Computed properties of Na2LiFe3O6 (C2/m)

Na2LiFe3O6 was modelled from NaFeO2 (R-3m) by replacing 33.3% of the Na by Li in an ordered pattern.

The geometry is from HSE06 (our DFT code, 420 eV cutoff) under symmetry constraints. Single-point runs followed with r2SCAN+SOC (VASP). Values from r2SCAN (our DFT code) follow a separate relaxation.

Computing times, on virtual CPUs of a shared AMD EPYC server
Method | k-points | One run
HSE06 (our DFT code) | 7×7×6 | 52 s on 12 CPUs
HSE06 (VASP) | 3×3×3 | not given
r2SCAN (our DFT code) | 7×7×6 | 1.9 min on 1 CPU
LAK (VASP) | 7×7×6 | not given
r2SCAN+SOC (VASP) | 7×7×6 | not given
PBEsol+DMFT (w2dynamics) | 8×8×6 | not given
One run is the wall time to compute the 12-atom cell from scratch, at fixed geometry with those k-points, plus any analysis of its bands, orbitals and charges, which differs between methods. Semilocal runs correct the energies, forces and stresses of HSE06 (VASP) for a coarse k-mesh, and a single run's time leaves them out. DMFT's k-points and times are for primitive cells, which can have fewer atoms, and one run covers its bands and all the iterations of its loop.

A machine-learned potential finds that this structure, once disturbed, distorts and gains at least 23 meV per atom. The spins were started parallel, and another order may lie lower.

The crystal is monoclinic (C2/m). Its primitive cell in fractional coordinates:
a, b, c = 5.198, 5.197, 5.487 Å; α, β, γ = 108.23°, 99°, 60.01°
O 0.6734 0.4248 0.293
O 0 0.7709 0.2877
O 0.3266 0.0982 0.293
O 0 0.2291 0.7123
O 0.3266 0.5752 0.707
O 0.6734 0.9018 0.707
Li 0 0 0
Na 0.3343 0.3329 0
Na 0.6657 0.6671 0
Fe 0 0.5 0.5
Fe 0.3305 0.8347 0.5
Fe 0.6695 0.1653 0.5

Property | Method and value
Band gap (eV) | HSE06 gives 2.72, r2SCAN gives 0.83, r2SCAN+SOC gives 0.77
Formation energy (eV/atom) | HSE06 gives −1.783, r2SCAN gives −1.764
Spin moment per atom (μB) | HSE06 gives 1.25, r2SCAN gives 1.25, r2SCAN+SOC gives 1.25
Volume per atom (Å³) | HSE06 gives 10.16, r2SCAN gives 10.15

PBEsol in the program VASP disagrees on the spin moment per atom, giving 0.42 μB. Local-orbital PBEsol in the program CP2K disagrees on the band gap, giving 0.00 eV. Dynamical mean-field theory (PBEsol+DMFT in w2dynamics; U = 7.2 eV and J = 0.82 eV on Fe d; a static U of 8 eV on O p) describes the paramagnet at 600 K. Such results depend on U and J, and a gap is typically 0.6 eV off. The paramagnet is an insulator, whose states are 41% Fe d just below the gap and 97% just above. It has a gap of about 4.3 eV and unscreened d moments of up to 4.7 μB.

At 0 K, the machine-learned potential MACE-MPA-0 finds no imaginary vibration in a supercell of 48 atoms.